Computed properties of Zr2TiWN4 (C2/m)

The starting structure is that of ZrTiN2 (R-3m), with 1/2 of the Ti replaced by W in one ordered arrangement.

The geometry is from r2SCAN (VASP, 520 eV cutoff) under symmetry constraints. Values from PBEsol (VASP) and the machine-learned potential PET-OMat-S follow a separate relaxation.

Computing times, on virtual CPUs of a shared Intel Xeon server
Method | k-points | One run
r2SCAN (VASP) | 11×11×6 | not given
r2SCAN (GPAW) | 11×11×6 | 17 min on 8 CPUs
PBEsol (VASP) | 11×11×6 | not given
rMS-RPBEl (VASP) | 11×11×6 | not given
PET-OMat-S | n/a | under 1 s on 1 CPU
PBEsol+DMFT (w2dynamics) | 12×12×6 | not given
One run is the wall time to compute the 8-atom cell from scratch, at fixed geometry with those k-points, plus any analysis of its bands, orbitals and charges, which differs between methods. DMFT's k-points and times are for primitive cells, which can have fewer atoms, and one run covers its bands and all the iterations of its loop.

The density of states is a broadened average over interpolated bands, and can be 20% or more from the value at the Fermi level itself.

Formation energy (eV/atom): r2SCAN gives −1.480, PBEsol gives −1.501, PET-OMat-S gives −1.333
Volume per atom (Å³): r2SCAN gives 10.90, PBEsol gives 10.65, PET-OMat-S gives 10.96
Bulk modulus (GPa): PET-OMat-S gives 275
Density of states at E_F (states/eV per atom): r2SCAN gives 0.27, PBEsol gives 0.34

It has no band gap in r2SCAN, and the states at the Fermi level are mainly W d, Zr d and Ti d. Dynamical mean-field theory (PBEsol+DMFT in w2dynamics; U = 4.6 eV and J = 0.57 eV on Ti d; a static U of 6 eV on N p) describes the paramagnet at 600 K. Such results depend on U and J, and some true Mott insulators stay metals. The paramagnet is a Fermi liquid. It has a mass enhancement of 1.0 and no large unscreened d moment.

At 0 K, PET-OMat-S finds it unstable, with imaginary vibration at the zone centre (down to 82i cm⁻¹).

The crystal is monoclinic (C2/m). Its primitive cell in JSON:
{"lattice_angstrom": [[-1.5679, -0.9898, 5.0044], [1.5679, -0.9898, 5.0044], [0.0, 5.5593, -0.0252]], "species": ["N", "N", "N", "N", "Ti", "Zr", "Zr", "W"], "fractional": [[0.8792, 0.8792, 0.645], [0.6191, 0.6191, 0.8897], [0.3809, 0.3809, 0.1103], [0.1208, 0.1208, 0.355], [0.0, 0.0, 0.0], [0.2367, 0.2367, 0.7411], [0.7633, 0.7633, 0.2589], [0.5, 0.5, 0.5]]}